Cu2CdSnO4 (C2/m)

The starting structure is that of CuInO2 (R-3m), with In replaced by equal parts of Cd and Sn in one ordered arrangement.

GPAW relaxed the cell in PBE, with GPAW's PBE PAW data sets, plane waves to 800 eV, Gaussian smearing of 0.02 eV. That geometry also served for PBE+D3+U (VASP; U = 7 eV on Cu d). A copy was also relaxed with the machine-learned potential MACE-MPA-0.

Computing times, on virtual CPUs of a shared server
Method | k-points | One run
PBE (GPAW) | 8×8×5 | 3.4 min on 8 CPUs
PBE+D3+U (VASP) | 8×8×5 | not given
MACE-MPA-0 | n/a | under 1 s on 1 CPU
One run is the wall time to compute the 8-atom cell from scratch, at fixed geometry with those k-points, plus any analysis of its bands, orbitals and charges, which differs between methods.

The crystal is monoclinic (C2/m). Its primitive cell in POSCAR format:
Cu2CdSnO4
1.0
1.6466 5.9617 0.0022
-1.6466 5.9617 0.0022
0 -1.0894 5.8874
O Cu Cd Sn
4 2 1 1
Direct
0.0876 0.0876 0.2329
0.9124 0.9124 0.7671
0.5943 0.5943 0.6697
0.4057 0.4057 0.3303
0.7535 0.7535 0.6971
0.2465 0.2465 0.3029
0.5 0.5 0
0 0 0.5

Cd has 6 O at 2.28 to 2.45 Å; Sn has 6 O at 2.06 to 2.14 Å.

Property | PBE | PBE+D3+U | MACE-MPA-0
Band gap (eV) | 0.08 | 0.45 | n/a
Formation energy (eV/atom) | −1.010 | n/a | −1.177
Volume per atom (Å³) | 14.45 | n/a | 14.75
Bulk modulus (GPa) | n/a | n/a | 93

At 0 K, MACE-MPA-0 finds no imaginary vibration in a supercell of 64 atoms.